Relaxed structures: WSi2

Biaxial strain was applied to WSi2 in the (11-20) plane. Positive strain is tensile. The atoms and the rest of the lattice relaxed, so that the only stress is the imposed one.

WSi2 (P6222), -2% biaxial strain in the (11-20) plane, relaxed in r2SCAN (VASP):
{"group": "C222", "cell": {"a": 4.629, "b": 7.776, "c": 6.481}, "sites": [["Si", "4g", 0, 0.1636, 0], ["Si", "8l", 0.2443, 0.0816, 0.6668], ["W", "2b", 0, 0.5, 0], ["W", "4k", 0.25, 0.25, 0.3333]]}

WSi2 (P6222), -2% biaxial strain in the (11-20) plane, relaxed in PBEsol (VASP):
{"group": "C222", "cell": {"a": 4.628, "b": 7.771, "c": 6.475}, "sites": [["Si", "4g", 0, 0.1638, 0], ["Si", "8l", 0.2448, 0.0818, 0.6668], ["W", "2b", 0, 0.5, 0], ["W", "4k", 0.25, 0.25, 0.3332]]}

WSi2 (P6222), -2% biaxial strain in the (11-20) plane, relaxed in r2SCAN+rVV10 (VASP):
{"group": "C222", "cell": {"a": 4.618, "b": 7.757, "c": 6.471}, "sites": [["Si", "4g", 0, 0.1636, 0], ["Si", "8l", 0.2444, 0.0817, 0.6669], ["W", "2b", 0, 0.5, 0], ["W", "4k", 0.25, 0.25, 0.3333]]}

WSi2 (P6222), -1% biaxial strain in the (11-20) plane, relaxed in r2SCAN (VASP):
{"group": "C222", "cell": {"a": 4.605, "b": 7.855, "c": 6.547}, "sites": [["Si", "4g", 0, 0.1636, 0], ["Si", "8l", 0.2448, 0.0816, 0.6667], ["W", "2b", 0, 0.5, 0], ["W", "4k", 0.25, 0.25, 0.3333]]}

WSi2 (P6222), -1% biaxial strain in the (11-20) plane, relaxed in PBEsol (VASP):
{"group": "C222", "cell": {"a": 4.602, "b": 7.85, "c": 6.541}, "sites": [["Si", "4g", 0, 0.1638, 0], ["Si", "8l", 0.2453, 0.0818, 0.6667], ["W", "2b", 0, 0.5, 0], ["W", "4k", 0.25, 0.25, 0.3332]]}

WSi2 (P6222), -1% biaxial strain in the (11-20) plane, relaxed in r2SCAN+rVV10 (VASP):
{"group": "C222", "cell": {"a": 4.594, "b": 7.836, "c": 6.537}, "sites": [["Si", "4g", 0, 0.1636, 0], ["Si", "8l", 0.2449, 0.0817, 0.6667], ["W", "2b", 0, 0.5, 0], ["W", "4k", 0.25, 0.25, 0.3333]]}

WSi2 (P6222), +1% biaxial strain in the (11-20) plane, relaxed in r2SCAN (VASP):
{"group": "C222", "cell": {"a": 4.558, "b": 8.014, "c": 6.679}, "sites": [["Si", "4g", 0, 0.1634, 0], ["Si", "8l", 0.2457, 0.0819, 0.6667], ["W", "2b", 0, 0.5, 0], ["W", "4k", 0.25, 0.25, 0.3333]]}

WSi2 (P6222), +1% biaxial strain in the (11-20) plane, relaxed in PBEsol (VASP):
{"group": "C222", "cell": {"a": 4.555, "b": 8.009, "c": 6.673}, "sites": [["Si", "4g", 0, 0.1637, 0], ["Si", "8l", 0.246, 0.082, 0.6667], ["W", "2b", 0, 0.5, 0], ["W", "4k", 0.25, 0.25, 0.3334]]}

WSi2 (P6222), +1% biaxial strain in the (11-20) plane, relaxed in r2SCAN+rVV10 (VASP):
{"group": "C222", "cell": {"a": 4.547, "b": 7.994, "c": 6.669}, "sites": [["Si", "4g", 0, 0.1635, 0], ["Si", "8l", 0.2458, 0.0819, 0.6667], ["W", "2b", 0, 0.5, 0], ["W", "4k", 0.25, 0.25, 0.3333]]}

WSi2 (P6222), +2% biaxial strain in the (11-20) plane, relaxed in r2SCAN (VASP):
{"group": "C222", "cell": {"a": 4.537, "b": 8.093, "c": 6.746}, "sites": [["Si", "4g", 0, 0.1632, 0], ["Si", "8l", 0.246, 0.0821, 0.6668], ["W", "2b", 0, 0.5, 0], ["W", "4k", 0.25, 0.25, 0.3332]]}

WSi2 (P6222), +2% biaxial strain in the (11-20) plane, relaxed in PBEsol (VASP):
{"group": "C222", "cell": {"a": 4.532, "b": 8.088, "c": 6.739}, "sites": [["Si", "4g", 0, 0.1635, 0], ["Si", "8l", 0.2463, 0.0822, 0.6668], ["W", "2b", 0, 0.5, 0], ["W", "4k", 0.25, 0.25, 0.3333]]}

WSi2 (P6222), +2% biaxial strain in the (11-20) plane, relaxed in r2SCAN+rVV10 (VASP):
{"group": "C222", "cell": {"a": 4.526, "b": 8.074, "c": 6.735}, "sites": [["Si", "4g", 0, 0.1634, 0], ["Si", "8l", 0.2461, 0.0821, 0.6667], ["W", "2b", 0, 0.5, 0], ["W", "4k", 0.25, 0.25, 0.3332]]}

WSi2 (P6222), +2% biaxial strain in the (11-20) plane, other dimensions held, relaxed in r2SCAN (VASP):
{"group": "C222", "cell": {"a": 4.581, "b": 8.093, "c": 6.746}, "sites": [["Si", "4g", 0, 0.1633, 0], ["Si", "8l", 0.2459, 0.0821, 0.6667], ["W", "2b", 0, 0.5, 0], ["W", "4k", 0.25, 0.25, 0.3332]]}

WSi2 (P6222), +2% biaxial strain in the (11-20) plane, other dimensions held, relaxed in PBEsol (VASP):
{"group": "C222", "cell": {"a": 4.578, "b": 8.088, "c": 6.739}, "sites": [["Si", "4g", 0, 0.1637, 0], ["Si", "8l", 0.2463, 0.0822, 0.6667], ["W", "2b", 0, 0.5, 0], ["W", "4k", 0.25, 0.25, 0.3333]]}

WSi2 (P6222), +2% biaxial strain in the (11-20) plane, other dimensions held, relaxed in r2SCAN+rVV10 (VASP):
{"group": "C222", "cell": {"a": 4.57, "b": 8.074, "c": 6.735}, "sites": [["Si", "4g", 0, 0.1635, 0], ["Si", "8l", 0.2461, 0.0821, 0.6667], ["W", "2b", 0, 0.5, 0], ["W", "4k", 0.25, 0.25, 0.3332]]}
